Relaxed structures: Pt7Au

One point defect at a time was put into Pt7Au: Au vacancy; Pt vacancy (next to 12 Pt); Au-on-Pt antisite (next to 12 Pt). The perfect cell has 32 atoms. Its lattice was held, and the atoms relaxed.

A neutral Au vacancy in Pt7Au (Fm-3m), 32-atom cell, relaxed in PBEsol:
{"group": "Pm-3m", "cell": {"a": 7.875}, "sites": [["Au", "3d", 0, 0, 0.5], ["Pt", "1a", 0, 0, 0], ["Pt", "3c", 0, 0.5, 0.5], ["Pt", "12i", 0, 0.2519, 0.2519], ["Pt", "12j", 0.2572, 0.2572, 0.5]]}

A neutral Pt vacancy (next to 12 Pt) in Pt7Au (Fm-3m), 32-atom cell, relaxed in PBEsol:
{"group": "Pm-3m", "cell": {"a": 7.875}, "sites": [["Au", "1b", 0.5, 0.5, 0.5], ["Au", "3d", 0, 0, 0.5], ["Pt", "3c", 0, 0.5, 0.5], ["Pt", "12i", 0, 0.2444, 0.2444], ["Pt", "12j", 0.2482, 0.2482, 0.5]]}

A neutral Au-on-Pt antisite (next to 12 Pt) in Pt7Au (Fm-3m), 32-atom cell, relaxed in PBEsol:
{"group": "Pm-3m", "cell": {"a": 7.875}, "sites": [["Au", "1a", 0, 0, 0], ["Au", "1b", 0.5, 0.5, 0.5], ["Au", "3d", 0, 0, 0.5], ["Pt", "3c", 0, 0.5, 0.5], ["Pt", "12i", 0, 0.2516, 0.2516], ["Pt", "12j", 0.25, 0.25, 0.5]]}
